Relaxed structures: Ca2NF

Films of Ca2NF with (11-20) faces were cut to different thicknesses. Each has the bulk's composition, and bare surfaces. Indices refer to the conventional cell of the ordered crystal (R-3m). On the cubic axes of the simpler crystal in which F and N aren't told apart, (11-20) is of the type {110}. The in-plane lattice was held at the bulk's, and all atoms relaxed.

The (11-20) surface of Ca2NF (R-3m), 3.5 Å film, relaxed in PBE (Quantum ESPRESSO):
8
Lattice="6.161 0.0004 0 -2.0338 5.7834 0 0 0 14.7698" pbc="T T F"
Ca 1.221 1.318 6.639
Ca 2.906 4.466 6.639
F -1.017 2.892 6.783
N 3.08 0 6.857
N 2.064 2.892 7.913
F 0 0 7.987
Ca 3.923 1.574 8.131
Ca 0.204 4.21 8.131

The (11-20) surface of Ca2NF (R-3m), 5.3 Å film, relaxed in PBE (Quantum ESPRESSO):
12
Lattice="6.161 0.0004 0 -2.0338 5.7834 0 0 0 16.5396" pbc="T T F"
N 3.08 0 6.641
Ca 1.308 1.371 6.595
Ca 2.819 4.413 6.595
F -1.017 2.892 6.767
F 0 0 8.27
Ca 4.015 1.467 8.27
N 2.064 2.892 8.27
Ca 0.112 4.317 8.27
F -1.017 2.892 9.773
N 3.08 0 9.898
Ca 1.308 1.371 9.945
Ca 2.819 4.413 9.945

The (11-20) surface of Ca2NF (R-3m), 7.1 Å film, relaxed in PBE (Quantum ESPRESSO):
16
Lattice="6.161 0.0004 0 -2.0338 5.7834 0 0 0 18.3093" pbc="T T F"
Ca 1.256 1.379 6.602
Ca 2.871 4.405 6.602
N 3.08 0 6.689
F -1.017 2.892 6.902
F 0 0 8.1
N 2.064 2.892 8.113
Ca 3.946 1.434 8.215
Ca 0.181 4.35 8.215
Ca 1.198 1.458 10.095
Ca 2.929 4.326 10.095
N 3.08 0 10.196
F -1.017 2.892 10.21
F 0 0 11.408
N 2.064 2.892 11.62
Ca 3.888 1.514 11.707
Ca 0.239 4.27 11.707
